Zr3Ta3Si2Ge (P-62m)

This crystal was built from ZrTiSi (P-62m) by replacing Ti by Ta, then replacing 33.3% of the Si by Ge in an ordered pattern.

r2SCAN: meta-GGA DFT (our DFT code), gave the structure
HSE06: hybrid DFT (our DFT code), relaxed for itself
PBEsol: plane-wave DFT (our DFT code), relaxed for itself
r2SCAN+SOC: meta-GGA DFT (our DFT code), relaxed for itself

Computing times, on virtual CPUs of a shared Intel Xeon server
Method | k-points | One run
r2SCAN (our DFT code) | 5×5×8 | 2.4 min on 1 CPU
r2SCAN (VASP) | 5×5×8 | not given
PBEsol (our DFT code) | 5×5×8 | 50 s on 1 CPU
mBEEF (VASP) | 5×5×8 | not given
r2SCAN+SOC (our DFT code) | 5×5×8 | 2.1 min on 2 CPUs
HISS (our DFT code) | 5×5×8 | 2.9 min on 4 CPUs
HSE06 (our DFT code) | 5×5×8 | 2.5 min on 4 CPUs
One run is the wall time to compute the 9-atom cell from scratch, at fixed geometry with those k-points, plus any analysis of its bands, orbitals and charges, which differs between methods.

HSE06 tends to make a metal's bands too wide and its moments too large, so a GGA is often nearer to measurement. The density of states is a broadened average over interpolated bands, and can be 20% or more from the value at the Fermi level itself. The k-mesh alone can make changes of about 3% in the density of states, so its trend here is hardly resolved.

Property | r2SCAN | HSE06 | PBEsol | r2SCAN+SOC
Formation energy (eV/atom) | −0.625 | −0.674 | −0.632 | n/a
Volume per atom (Å³) | 18.12 | 18.03 | 17.74 | 18.11
Density of states within 0.4 eV of E_F (states/eV per atom) | 0.75 | 0.66 | 0.77 | 0.64

It has no band gap in r2SCAN, and the states at the Fermi level are mainly Ta d and Zr d. It has none in HISS or HSE06 either.

At 0 K, the machine-learned potential PET-OMAD-S finds no imaginary vibration in a supercell of 18 atoms. Its r2SCAN energy of mixing from ZrTaSi and ZrTaGe in the P-62m structure is +33 meV/atom.

The crystal is hexagonal (P-62m). Its primitive cell in POSCAR format:
Zr3Ta3Si2Ge
1.0
7.0696 0 0
-3.5348 6.1224 0
0 0 3.768
Ge Si Ta Zr
1 2 3 3
Direct
0 0 0
0.6667 0.3333 0.5
0.3333 0.6667 0.5
0 0.2549 0.5
0.2549 0 0.5
0.7451 0.7451 0.5
0 0.5918 0
0.5918 0 0
0.4082 0.4082 0